Computed properties of W2MoHfS8 (P3m1)

This crystal was derived from W2MoReS8 (P3m1; itself made from MoS2 by substitution) by replacing Re by Hf.

Structure relaxed by PBE+D3(BJ) in the program GPAW.

Computing times, on virtual CPUs of a shared server
Method | k-points | One run
PBE+D3(BJ) (GPAW) | 11×11×1 | 2.3 min on 4 CPUs
One run is the wall time to compute the 12-atom cell from scratch, at fixed geometry with those k-points, plus any analysis of its bands, orbitals and charges, which differs between methods.

The density of states is a broadened average over interpolated bands, and can be 20% or more from the value at the Fermi level itself. The formation energy's elemental references include the S8 molecule.

The crystal is trigonal (P3m1). Its primitive cell in POSCAR format:
W2MoHfS8
1.0
0 -2.8027 1.6182
0 2.8027 1.6182
-24.1468 0 0
S Mo W Hf
8 1 2 1
Direct
0 0 0.3107
0.6667 0.3333 0.1906
0 0 0.4387
0.6667 0.3333 0.0633
0 0 0.8071
0.6667 0.3333 0.687
0 0 0.9436
0.6667 0.3333 0.559
0 0 0.127
0.6667 0.3333 0.3747
0 0 0.623
0.6667 0.3333 0.8754

Property | PBE+D3(BJ)
Formation energy (eV/atom) | −1.046
Volume per atom (Å³) | 18.25
Density of states within 0.4 eV of E_F (states/eV per atom) | 0.10

It has no band gap in PBE+D3(BJ), and the states at the Fermi level are mainly Hf d, S p and W d. The tight-binding model GFN1-xTB disagrees on the band gap, giving 0.25 eV.